Relaxed structures: SrMgAg

Films of SrMgAg with (100) faces were cut to different thicknesses. Each has the bulk's composition, and bare surfaces. Indices refer to the conventional cell of the ordered crystal (P4/nmm). The in-plane lattice was held at the bulk's, and all atoms relaxed.

SrMgAg (P4/nmm), relaxed in r2SCAN:
{"group": "P4/nmm", "origin": 2, "cell": {"a": 4.584, "c": 8.141}, "sites": [["Ag", "2c", 0.25, 0.25, 0.2139], ["Mg", "2a", 0.25, 0.75, 0], ["Sr", "2c", 0.25, 0.25, 0.6557]]}

SrMgAg (P4/nmm), relaxed in PBEsol:
{"group": "P4/nmm", "origin": 2, "cell": {"a": 4.527, "c": 8.052}, "sites": [["Ag", "2c", 0.25, 0.25, 0.2168], ["Mg", "2a", 0.25, 0.75, 0], ["Sr", "2c", 0.25, 0.25, 0.6538]]}

The (100) surface of SrMgAg (P4/nmm), 4.5 Å film, relaxed in r2SCAN:
6
Lattice="4.5856 0 0 0 8.1346 0 0 0 15.2636" pbc="T T F"
Sr 2.293 3.157 6.202
Mg 0 7.644 6.607
Ag 2.293 6.237 7.259
Ag 0 1.898 8.004
Mg 2.293 0.491 8.656
Sr 0 4.978 9.062

The (100) surface of SrMgAg (P4/nmm), 4.5 Å film, relaxed in PBEsol:
6
Lattice="4.5273 0 0 0 8.0519 0 0 0 15.2636" pbc="T T F"
Sr 2.264 3.083 6.24
Mg 0 7.61 6.582
Ag 2.264 6.154 7.198
Ag 0 1.898 8.065
Mg 2.264 0.441 8.682
Sr 0 4.969 9.023

The (100) surface of SrMgAg (P4/nmm), 6.8 Å film, relaxed in r2SCAN:
9
Lattice="4.5856 0 0 0 8.1346 0 0 0 17.5273" pbc="T T F"
Sr 2.293 2.847 6.498
Ag 2.293 6.375 6.649
Mg 0 8.041 6.559
Mg 2.293 0.07 8.764
Ag 0 1.823 8.764
Sr 0 5.307 8.764
Ag 2.293 6.375 10.878
Sr 2.293 2.847 11.03
Mg 0 8.041 10.969

The (100) surface of SrMgAg (P4/nmm), 6.8 Å film, relaxed in PBEsol:
9
Lattice="4.5273 0 0 0 8.0519 0 0 0 17.5273" pbc="T T F"
Sr 2.264 2.842 6.549
Mg 0 7.956 6.541
Ag 2.264 6.284 6.673
Mg 2.264 0.068 8.764
Ag 0 1.812 8.764
Sr 0 5.26 8.764
Ag 2.264 6.284 10.854
Sr 2.264 2.842 10.978
Mg 0 7.956 10.986

The (100) surface of SrMgAg (P4/nmm), 9.1 Å film, relaxed in r2SCAN:
12
Lattice="4.5856 0 0 0 8.1346 0 0 0 19.7909" pbc="T T F"
Sr 2.293 2.817 6.459
Mg 0 7.972 6.503
Ag 2.293 6.311 6.688
Ag 0 1.742 8.612
Sr 0 5.317 8.85
Mg 2.293 8.121 8.803
Sr 2.293 2.818 10.941
Mg 0 0.013 10.988
Ag 2.293 6.392 11.179
Ag 0 1.824 13.103
Mg 2.293 0.163 13.288
Sr 0 5.318 13.331

The (100) surface of SrMgAg (P4/nmm), 9.1 Å film, relaxed in PBEsol:
12
Lattice="4.5273 0 0 0 8.0519 0 0 0 19.7909" pbc="T T F"
Sr 2.264 2.804 6.52
Mg 0 7.876 6.502
Ag 2.264 6.211 6.723
Ag 0 1.732 8.628
Mg 2.264 8.037 8.803
Sr 0 5.256 8.869
Sr 2.264 2.796 10.922
Mg 0 0.015 10.988
Ag 2.264 6.32 11.162
Ag 0 1.841 13.068
Mg 2.264 0.175 13.289
Sr 0 5.248 13.271

The (100) surface of SrMgAg (P4/nmm), 11.3 Å film, relaxed in r2SCAN:
15
Lattice="4.5856 0 0 0 8.1346 0 0 0 22.0546" pbc="T T F"
Sr 2.293 2.868 6.449
Mg 0 7.983 6.475
Ag 2.293 6.338 6.663
Ag 0 1.778 8.623
Mg 2.293 0.047 8.767
Sr 0 5.332 8.813
Mg 0 0.065 11.027
Sr 2.293 2.782 11.027
Ag 2.293 6.456 11.027
Sr 0 5.332 13.241
Mg 2.293 0.047 13.288
Ag 0 1.778 13.431
Ag 2.293 6.338 15.392
Sr 2.293 2.868 15.606
Mg 0 7.983 15.579

The (100) surface of SrMgAg (P4/nmm), 11.3 Å film, relaxed in PBEsol:
15
Lattice="4.5273 0 0 0 8.0519 0 0 0 22.0546" pbc="T T F"
Sr 2.264 2.856 6.521
Mg 0 7.9 6.486
Ag 2.264 6.248 6.71
Ag 0 1.775 8.651
Mg 2.264 0.045 8.782
Sr 0 5.273 8.836
Mg 0 0.068 11.027
Sr 2.264 2.774 11.027
Ag 2.264 6.371 11.027
Sr 0 5.273 13.218
Mg 2.264 0.045 13.272
Ag 0 1.775 13.403
Ag 2.264 6.248 15.345
Sr 2.264 2.856 15.534
Mg 0 7.9 15.569
